Crystal record: CsRbCoAs2 (Cmcm)

The starting structure is that of Rb2PtAs2 (Cmcm), with Pt replaced by Co, and the Rb on one of its sites replaced by Cs.

VASP relaxed the atoms and the lattice in PBE, with PBE PAW potentials (Co, As, Rb_sv, Cs_sv), a 520 eV cutoff, Gaussian smearing of 0.1 eV and 4×4×5 k-points along the computed cell's own vectors. The spins are collinear and spin–orbit coupling is left out, so no moment has an orbital part. An atom's moment is the part within a sphere round it, so the atoms' moments needn't add up to the cell's. In a test, such moments on V to Ni lay typically 0.2 to 0.4 μB from measured ordered moments. In a test, a search of spin orders like the one below ended with antiparallel spins for three in four known antiferromagnets, and with parallel ones for seven in eight ferromagnets.

Computing times, on virtual CPUs of a shared Intel Xeon server
Method | k-points | Work | Runs | Total CPU time
PBE (VASP) | 4×4×5 | 1 cell of 10 atoms, relaxed | 6 | 4.9 h
A total includes any relaxation, mostly from another method's geometry, and further runs for band edges, spin states, other properties or references, whose cells and meshes can differ.

The atoms moved far, or the cell changed much in shape, as it relaxed. So its bonds may not be those of the starting structure. The PBE formation energy is against the pure elements, each relaxed by the same method, and has no fitted corrections. In a test on known compounds, such values lay typically 0.05 eV per atom from measured enthalpies, and over 0.18 in one case of ten. It doesn't show whether the crystal is stable against other compounds.

The crystal is orthorhombic, Cmcm (No. 63), with a = 6.985 Å, b = 16.224 Å, c = 5.714 Å. These and the sites are of the conventional cell, and the computed one has 10 atoms.

Element | Site | Position | Spin moment in PBE (μB)
Co | 4a | 0, 0, 0 | 1.12
As | 8g | 0.1761, 0.0910, 1/4 | −0.01
Rb | 4c | 0, 0.4229, 1/4 | 0.00
Cs | 4c | 0, 0.2131, 3/4 | 0.00

Property | Method and value
Net spin moment of the 10-atom cell | PBE gives 2.08 μB
Formation energy | PBE gives −0.283 eV/atom
Volume | PBE gives 32.38 Å³ per atom

In PBE the state given has parallel spins, and no gap or one of under 0.1 eV. Its spins started with sizes of 2.5 μB on Co. The crystal was first relaxed from a start with parallel spins, and two other patterns of signs were then tried at that geometry. The first state is the one given. The nearest other had antiparallel spins that cancel, and lay within 1 meV per atom of Co of it, above or below. So small a difference leaves the true order open. The relaxation kept the symmetry of the atoms and their starting spins. Any distortions of under 0.02 Å were then averaged out.